Relaxed structures: RbK2P

In RbK2P, every K atom was replaced by Na or Cs. Each began in the structure of RbK2P, and the atoms and the lattice relaxed within its symmetry.

RbK2P (Fm-3m), relaxed in vdW-DF3-opt1 (Quantum ESPRESSO):
{"group": "Fm-3m", "cell": {"a": 7.879}, "sites": [["K", "8c", 0.25, 0.25, 0.25], ["P", "4b", 0, 0, 0.5], ["Rb", "4a", 0, 0, 0]]}

RbK2P (Fm-3m), relaxed in r2SCAN+D3(BJ) (GPAW):
{"group": "Fm-3m", "cell": {"a": 7.876}, "sites": [["K", "8c", 0.25, 0.25, 0.25], ["P", "4b", 0, 0, 0.5], ["Rb", "4a", 0, 0, 0]]}

RbNa2P (Fm-3m), relaxed in vdW-DF3-opt1 (Quantum ESPRESSO):
{"group": "Fm-3m", "cell": {"a": 7.286}, "sites": [["Na", "8c", 0.25, 0.25, 0.25], ["P", "4b", 0, 0, 0.5], ["Rb", "4a", 0, 0, 0]]}

RbNa2P (Fm-3m), relaxed in r2SCAN+D3(BJ) (GPAW):
{"group": "Fm-3m", "cell": {"a": 7.263}, "sites": [["Na", "8c", 0.25, 0.25, 0.25], ["P", "4b", 0, 0, 0.5], ["Rb", "4a", 0, 0, 0]]}

RbCs2P (Fm-3m), unstable to distortion according to a learned potential, relaxed in vdW-DF3-opt1 (Quantum ESPRESSO):
{"group": "Fm-3m", "cell": {"a": 8.405}, "sites": [["Cs", "8c", 0.25, 0.25, 0.25], ["P", "4b", 0, 0, 0.5], ["Rb", "4a", 0, 0, 0]]}

RbCs2P (Fm-3m), unstable to distortion according to a learned potential, relaxed in r2SCAN+D3(BJ) (GPAW):
{"group": "Fm-3m", "cell": {"a": 8.522}, "sites": [["Cs", "8c", 0.25, 0.25, 0.25], ["P", "4b", 0, 0, 0.5], ["Rb", "4a", 0, 0, 0]]}
